Crystal record: Na3PAs2Cl2 (Fmm2)

Na3PAs2Cl2 was derived from Na3PAs2Br2 (Fmm2; itself made from Na3PSe4 by substitution) by replacing Br by Cl.

GPAW relaxed the cell in PBEsol, with GPAW's PBE PAW data sets, plane waves to 450 eV, Gaussian smearing of 0.02 eV. A copy was also relaxed with the machine-learned potential PET-OMAD-S.

Computing times, on virtual CPUs of a shared server
Method | k-points | One run
PBEsol (GPAW) | 5×5×5 | 1.7 min on 2 CPUs
PET-OMAD-S | n/a | under 1 s on 1 CPU
One run is the wall time to compute the 8-atom cell from scratch, at fixed geometry with those k-points, plus any analysis of its bands, orbitals and charges, which differs between methods.

An atom moved by 1.1 Å as the cell relaxed, so its bonds may not be those that it was built with. The cell's proportions changed by 53% as it relaxed. A machine-learned potential finds that this structure, once disturbed, distorts and gains at least 152 meV per atom. The formation energy's elemental references include orthorhombic P.

Property | PBEsol | PET-OMAD-S
Formation energy (eV/atom) | −0.700 | −0.664
Volume per atom (Å³) | 23.55 | 23.97

It has no band gap in PBEsol.

At 0 K, PET-OMAD-S finds it unstable, with imaginary vibration at the zone centre (down to 121i cm⁻¹).

data_Na3PAs2Cl2
_symmetry_space_group_name_H-M 'Fmm2'
_symmetry_Int_Tables_number 42
_cell_length_a 9.179
_cell_length_b 12.931
_cell_length_c 6.348
_cell_angle_alpha 90
_cell_angle_beta 90
_cell_angle_gamma 90
loop_
_atom_site_label
_atom_site_fract_x
_atom_site_fract_y
_atom_site_fract_z
Na1 0 0 0.6181
Na2 0.25 0.25 0.4379
P1 0 0 0.1126
As1 0.2127 0 0.2621
Cl1 0 0.2974 0.1846